Relaxed structures: Pb3CdSnTe5

In Pb3CdSnTe5, every Cd atom was replaced by Mg, Zn or Hg. Each began in the structure of Pb3CdSnTe5, and the atoms and the lattice relaxed within its symmetry.

Pb3CdSnTe5 (R3m), relaxed in SG4 (VASP):
{"group": "R3m", "cell": {"a": 4.46, "c": 54.418}, "sites": [["Cd", "3a", 0, 0, 0.2004], ["Pb", "3a", 0, 0, 0.3999], ["Pb", "3a", 0, 0, 0.5982], ["Pb", "3a", 0, 0, 0.8026], ["Sn", "3a", 0, 0, 0.9988], ["Te", "3a", 0, 0, 0.1011], ["Te", "3a", 0, 0, 0.2999], ["Te", "3a", 0, 0, 0.5044], ["Te", "3a", 0, 0, 0.6982], ["Te", "3a", 0, 0, 0.8964]]}

Pb3CdSnTe5 (R3m), relaxed in B3LYP (our DFT code) (doubtful: it relaxed to a cell whose proportions differ from the given one's by over 8%):
{"group": "R3m", "cell": {"a": 4.615, "c": 61.686}, "sites": [["Cd", "3a", 0, 0, 0.8074], ["Pb", "3a", 0, 0, 0.2019], ["Pb", "3a", 0, 0, 0.4053], ["Pb", "3a", 0, 0, 0.6042], ["Sn", "3a", 0, 0, 0.0041], ["Te", "3a", 0, 0, 0.0983], ["Te", "3a", 0, 0, 0.2971], ["Te", "3a", 0, 0, 0.4911], ["Te", "3a", 0, 0, 0.6959], ["Te", "3a", 0, 0, 0.8948]]}

Pb3CdSnTe5 (R3m), relaxed in rev-vdW-DF2 (CP2K):
{"group": "R3m", "cell": {"a": 4.58, "c": 56.056}, "sites": [["Cd", "3a", 0, 0, 0.2002], ["Pb", "3a", 0, 0, 0.4001], ["Pb", "3a", 0, 0, 0.598], ["Pb", "3a", 0, 0, 0.8026], ["Sn", "3a", 0, 0, 0.9988], ["Te", "3a", 0, 0, 0.1013], ["Te", "3a", 0, 0, 0.2996], ["Te", "3a", 0, 0, 0.5046], ["Te", "3a", 0, 0, 0.6986], ["Te", "3a", 0, 0, 0.8962]]}

Pb3MgSnTe5 (R3m), relaxed in SG4 (VASP):
{"group": "R3m", "cell": {"a": 4.443, "c": 54.567}, "sites": [["Mg", "3a", 0, 0, 0.2004], ["Pb", "3a", 0, 0, 0.4], ["Pb", "3a", 0, 0, 0.5979], ["Pb", "3a", 0, 0, 0.8029], ["Sn", "3a", 0, 0, 0.9988], ["Te", "3a", 0, 0, 0.1014], ["Te", "3a", 0, 0, 0.2996], ["Te", "3a", 0, 0, 0.5052], ["Te", "3a", 0, 0, 0.6982], ["Te", "3a", 0, 0, 0.8956]]}

Pb3MgSnTe5 (R3m), relaxed in B3LYP (our DFT code) (doubtful: this method may have relaxed the cell to another structure than the given one):
{"group": "R3m", "cell": {"a": 4.59, "c": 60.563}, "sites": [["Mg", "3a", 0, 0, 0.7927], ["Pb", "3a", 0, 0, 0.1941], ["Pb", "3a", 0, 0, 0.3985], ["Pb", "3a", 0, 0, 0.5964], ["Sn", "3a", 0, 0, 0.9978], ["Te", "3a", 0, 0, 0.1091], ["Te", "3a", 0, 0, 0.305], ["Te", "3a", 0, 0, 0.4998], ["Te", "3a", 0, 0, 0.7044], ["Te", "3a", 0, 0, 0.9023]]}

Pb3ZnSnTe5 (R3m), unstable to distortion according to a learned potential, relaxed in SG4 (VASP):
{"group": "R3m", "cell": {"a": 4.391, "c": 54.333}, "sites": [["Pb", "3a", 0, 0, 0.4006], ["Pb", "3a", 0, 0, 0.5962], ["Pb", "3a", 0, 0, 0.8046], ["Sn", "3a", 0, 0, 0.9982], ["Te", "3a", 0, 0, 0.1024], ["Te", "3a", 0, 0, 0.2986], ["Te", "3a", 0, 0, 0.5072], ["Te", "3a", 0, 0, 0.6982], ["Te", "3a", 0, 0, 0.8937], ["Zn", "3a", 0, 0, 0.2003]]}

Pb3ZnSnTe5 (R3m), unstable to distortion according to a learned potential, relaxed in r2SCAN (our DFT code):
{"group": "R3m", "cell": {"a": 4.472, "c": 55.31}, "sites": [["Pb", "3a", 0, 0, 0.4004], ["Pb", "3a", 0, 0, 0.5965], ["Pb", "3a", 0, 0, 0.8041], ["Sn", "3a", 0, 0, 0.9983], ["Te", "3a", 0, 0, 0.1023], ["Te", "3a", 0, 0, 0.2988], ["Te", "3a", 0, 0, 0.5068], ["Te", "3a", 0, 0, 0.6984], ["Te", "3a", 0, 0, 0.8943], ["Zn", "3a", 0, 0, 0.2001]]}

Pb3ZnSnTe5 (R3m), unstable to distortion according to a learned potential, relaxed in rev-vdW-DF2 (CP2K):
{"group": "R3m", "cell": {"a": 4.523, "c": 55.769}, "sites": [["Pb", "3a", 0, 0, 0.1956], ["Pb", "3a", 0, 0, 0.4035], ["Pb", "3a", 0, 0, 0.5993], ["Sn", "3a", 0, 0, 0.0016], ["Te", "3a", 0, 0, 0.1063], ["Te", "3a", 0, 0, 0.3018], ["Te", "3a", 0, 0, 0.4932], ["Te", "3a", 0, 0, 0.7016], ["Te", "3a", 0, 0, 0.8979], ["Zn", "3a", 0, 0, 0.7992]]}

Pb3HgSnTe5 (R3m), unstable to distortion according to a learned potential, relaxed in SG4 (VASP):
{"group": "R3m", "cell": {"a": 4.468, "c": 54.233}, "sites": [["Hg", "3a", 0, 0, 0.2005], ["Pb", "3a", 0, 0, 0.4], ["Pb", "3a", 0, 0, 0.598], ["Pb", "3a", 0, 0, 0.8029], ["Sn", "3a", 0, 0, 0.9987], ["Te", "3a", 0, 0, 0.101], ["Te", "3a", 0, 0, 0.3], ["Te", "3a", 0, 0, 0.5038], ["Te", "3a", 0, 0, 0.6981], ["Te", "3a", 0, 0, 0.897]]}

Pb3HgSnTe5 (R3m), unstable to distortion according to a learned potential, relaxed in r2SCAN (our DFT code):
{"group": "R3m", "cell": {"a": 4.544, "c": 55.301}, "sites": [["Hg", "3a", 0, 0, 0.7992], ["Pb", "3a", 0, 0, 0.1972], ["Pb", "3a", 0, 0, 0.4018], ["Pb", "3a", 0, 0, 0.5998], ["Sn", "3a", 0, 0, 0.0011], ["Te", "3a", 0, 0, 0.1027], ["Te", "3a", 0, 0, 0.302], ["Te", "3a", 0, 0, 0.4968], ["Te", "3a", 0, 0, 0.7002], ["Te", "3a", 0, 0, 0.8993]]}

Pb3HgSnTe5 (R3m), unstable to distortion according to a learned potential, relaxed in B3LYP (our DFT code) (doubtful: it relaxed to a cell whose proportions differ from the given one's by over 8%):
{"group": "R3m", "cell": {"a": 4.625, "c": 63.025}, "sites": [["Hg", "3a", 0, 0, 0.7905], ["Pb", "3a", 0, 0, 0.1938], ["Pb", "3a", 0, 0, 0.397], ["Pb", "3a", 0, 0, 0.5958], ["Sn", "3a", 0, 0, 0.997], ["Te", "3a", 0, 0, 0.1086], ["Te", "3a", 0, 0, 0.3062], ["Te", "3a", 0, 0, 0.502], ["Te", "3a", 0, 0, 0.7051], ["Te", "3a", 0, 0, 0.904]]}

Pb3HgSnTe5 (R3m), unstable to distortion according to a learned potential, relaxed in rev-vdW-DF2 (CP2K):
{"group": "R3m", "cell": {"a": 4.595, "c": 55.869}, "sites": [["Hg", "3a", 0, 0, 0.2004], ["Pb", "3a", 0, 0, 0.4002], ["Pb", "3a", 0, 0, 0.5979], ["Pb", "3a", 0, 0, 0.8028], ["Sn", "3a", 0, 0, 0.9988], ["Te", "3a", 0, 0, 0.1009], ["Te", "3a", 0, 0, 0.2998], ["Te", "3a", 0, 0, 0.5037], ["Te", "3a", 0, 0, 0.6984], ["Te", "3a", 0, 0, 0.8969]]}

Pb3ZnSnTe5 (R3m), held on the lattice of Pb3CdSnTe5, relaxed in PBEsol (our DFT code):
{"group": "R3m", "cell": {"a": 4.473, "c": 54.635}, "sites": [["Pb", "3a", 0, 0, 0.1957], ["Pb", "3a", 0, 0, 0.4037], ["Pb", "3a", 0, 0, 0.5995], ["Sn", "3a", 0, 0, 0.0018], ["Te", "3a", 0, 0, 0.106], ["Te", "3a", 0, 0, 0.3016], ["Te", "3a", 0, 0, 0.493], ["Te", "3a", 0, 0, 0.7013], ["Te", "3a", 0, 0, 0.8976], ["Zn", "3a", 0, 0, 0.7998]]}

Pb3ZnSnTe5 (R3m), held on the lattice of Pb3CdSnTe5, relaxed in SG4 (VASP):
{"group": "R3m", "cell": {"a": 4.46, "c": 54.416}, "sites": [["Pb", "3a", 0, 0, 0.4005], ["Pb", "3a", 0, 0, 0.5963], ["Pb", "3a", 0, 0, 0.8044], ["Sn", "3a", 0, 0, 0.9982], ["Te", "3a", 0, 0, 0.1025], ["Te", "3a", 0, 0, 0.2987], ["Te", "3a", 0, 0, 0.5072], ["Te", "3a", 0, 0, 0.6982], ["Te", "3a", 0, 0, 0.8938], ["Zn", "3a", 0, 0, 0.2002]]}

Pb3ZnSnTe5 (R3m), held on the lattice of Pb3CdSnTe5, relaxed in r2SCAN (our DFT code):
{"group": "R3m", "cell": {"a": 4.533, "c": 55.48}, "sites": [["Pb", "3a", 0, 0, 0.4004], ["Pb", "3a", 0, 0, 0.5965], ["Pb", "3a", 0, 0, 0.804], ["Sn", "3a", 0, 0, 0.9983], ["Te", "3a", 0, 0, 0.1023], ["Te", "3a", 0, 0, 0.2989], ["Te", "3a", 0, 0, 0.5068], ["Te", "3a", 0, 0, 0.6985], ["Te", "3a", 0, 0, 0.8944], ["Zn", "3a", 0, 0, 0.1999]]}

Pb3ZnSnTe5 (R3m), held on the lattice of Pb3CdSnTe5, relaxed in rev-vdW-DF2 (CP2K) (doubtful: this method may have relaxed the cell to another structure than the given one):
{"group": "R3m", "cell": {"a": 4.58, "c": 56.047}, "sites": [["Pb", "3a", 0, 0, 0.1941], ["Pb", "3a", 0, 0, 0.4014], ["Pb", "3a", 0, 0, 0.5976], ["Sn", "3a", 0, 0, 0.9999], ["Te", "3a", 0, 0, 0.1089], ["Te", "3a", 0, 0, 0.3039], ["Te", "3a", 0, 0, 0.4961], ["Te", "3a", 0, 0, 0.7037], ["Te", "3a", 0, 0, 0.9002], ["Zn", "3a", 0, 0, 0.7942]]}
